Relaxed structures: Na2TiMoO6

In Na2TiMoO6, every Mo atom was replaced by Cr or W. Each began in the structure of Na2TiMoO6, and the atoms and the lattice relaxed within its symmetry.

Na2TiMoO6 (P4/mmm), unstable to distortion according to a learned potential, relaxed in r2SCAN (VASP):
{"group": "P4/mmm", "cell": {"a": 3.85, "c": 7.746}, "sites": [["Mo", "1a", 0, 0, 0], ["Na", "2h", 0.5, 0.5, 0.2849], ["O", "2e", 0, 0.5, 0.5], ["O", "2f", 0, 0.5, 0], ["O", "2g", 0, 0, 0.2403], ["Ti", "1b", 0, 0, 0.5]]}

Na2TiMoO6 (P4/mmm), unstable to distortion according to a learned potential, relaxed in PBEsol (VASP):
{"group": "P4/mmm", "cell": {"a": 3.845, "c": 7.736}, "sites": [["Mo", "1a", 0, 0, 0], ["Na", "2h", 0.5, 0.5, 0.2823], ["O", "2e", 0, 0.5, 0.5], ["O", "2f", 0, 0.5, 0], ["O", "2g", 0, 0, 0.2409], ["Ti", "1b", 0, 0, 0.5]]}

Na2TiMoO6 (P4/mmm), unstable to distortion according to a learned potential, relaxed in WC (SIESTA):
{"group": "P4/mmm", "cell": {"a": 3.85, "c": 7.743}, "sites": [["Mo", "1a", 0, 0, 0], ["Na", "2h", 0.5, 0.5, 0.2805], ["O", "2e", 0, 0.5, 0.5], ["O", "2f", 0, 0.5, 0], ["O", "2g", 0, 0, 0.2417], ["Ti", "1b", 0, 0, 0.5]]}

Na2TiCrO6 (P4/mmm), unstable to distortion according to a learned potential, relaxed in PBEsol (VASP):
{"group": "P4/mmm", "cell": {"a": 3.759, "c": 7.49}, "sites": [["Cr", "1a", 0, 0, 0], ["Na", "2h", 0.5, 0.5, 0.2505], ["O", "2e", 0, 0.5, 0.5], ["O", "2f", 0, 0.5, 0], ["O", "2g", 0, 0, 0.2337], ["Ti", "1b", 0, 0, 0.5]]}

Na2TiCrO6 (P4/mmm), unstable to distortion according to a learned potential, relaxed in WC (SIESTA):
{"group": "P4/mmm", "cell": {"a": 3.76, "c": 7.499}, "sites": [["Cr", "1a", 0, 0, 0], ["Na", "2h", 0.5, 0.5, 0.2507], ["O", "2e", 0, 0.5, 0.5], ["O", "2f", 0, 0.5, 0], ["O", "2g", 0, 0, 0.2339], ["Ti", "1b", 0, 0, 0.5]]}

Na2TiWO6 (P4/mmm), unstable to distortion according to a learned potential, relaxed in PBEsol (VASP):
{"group": "P4/mmm", "cell": {"a": 3.854, "c": 7.777}, "sites": [["Na", "2h", 0.5, 0.5, 0.2911], ["O", "2e", 0, 0.5, 0.5], ["O", "2f", 0, 0.5, 0], ["O", "2g", 0, 0, 0.2412], ["Ti", "1b", 0, 0, 0.5], ["W", "1a", 0, 0, 0]]}

Na2TiWO6 (P4/mmm), unstable to distortion according to a learned potential, relaxed in WC (SIESTA):
{"group": "P4/mmm", "cell": {"a": 3.855, "c": 7.778}, "sites": [["Na", "2h", 0.5, 0.5, 0.2883], ["O", "2e", 0, 0.5, 0.5], ["O", "2f", 0, 0.5, 0], ["O", "2g", 0, 0, 0.2414], ["Ti", "1b", 0, 0, 0.5], ["W", "1a", 0, 0, 0]]}
